Crystal record: MoWF10 (P-1)

This crystal was modelled from MoF5 (C2/c) by replacing 50% of the Mo by W in an ordered pattern.

Method
Our DFT code relaxed the cell in r2SCAN+rVV10, with our DFT code's soft PAW datasets, plane waves to 500 eV, Gaussian smearing of 0.1 eV. That geometry also served for the hybrid HISS (our DFT code).

Computing times, on virtual CPUs of a shared AMD EPYC server
Method | k-points | One run
r2SCAN+rVV10 (our DFT code) | 7×7×5 | 3 min on 2 CPUs
r2SCAN (our DFT code) | 7×7×5 | 3.1 min on 2 CPUs
HSE06 (our DFT code) | 4×4×3 | 3.6 min on 2 CPUs
HISS (our DFT code) | 4×4×3 | 4.2 min on 2 CPUs
One run is the wall time to compute the 12-atom cell from scratch, at fixed geometry with those k-points, plus any analysis of its bands, orbitals and charges, which differs between methods.

Spin-orbit coupling is left out of the properties listed below, though the crystal holds W. HISS is a doubly range-separated hybrid on PBE, with exact exchange only at middle range. Bulk MoWF10 was computed with parallel spins. At its relaxed geometry under rVV10, the lower of two antiparallel starts ends about 30 meV per magnetic atom higher, and no other order was tried.

Structure
The crystal is triclinic (P-1). Its primitive cell in POSCAR format:
MoWF10
1.0
4.7313 -2.4926 0.227
4.6747 2.3784 0.1871
-3.42 -0.0139 6.7197
F W Mo
10 1 1
Direct
0.8617 0.1381 0.7415
0.1383 0.8619 0.2585
0.7729 0.4134 0.4655
0.2271 0.5866 0.5345
0.5961 0.2241 0.0502
0.4039 0.7759 0.9498
0.0447 0.3499 0.1437
0.9553 0.6501 0.8563
0.6565 0.9617 0.3662
0.3435 0.0383 0.6338
0 0 0.5
0 0 0

Properties
Property | Method and value
Band gap (eV) | r2SCAN+rVV10 gives 0.00, HISS gives 0.66
Formation energy (eV/atom) | r2SCAN+rVV10 gives −2.691
Spin moment per atom (μB) | r2SCAN+rVV10 gives 0.17, HISS gives 0.17
Volume per atom (Å³) | r2SCAN+rVV10 gives 13.11

It has no band gap in r2SCAN+rVV10. BEEF-vdW in the program VASP disagrees on the volume per atom, giving 15.30 Å³. Local-orbital LDA in the program SIESTA disagrees on the volume per atom, giving 12.12 Å³. PBEsol+DMFT in the program w2dynamics has no result, as its self-consistent loop didn't settle.

Stability
At 0 K, r2SCAN+rVV10 finds no imaginary vibration at the zone centre. Its r2SCAN+rVV10 energy of mixing from MoF5 and WF5 in the C2/c structure is −39 meV/atom.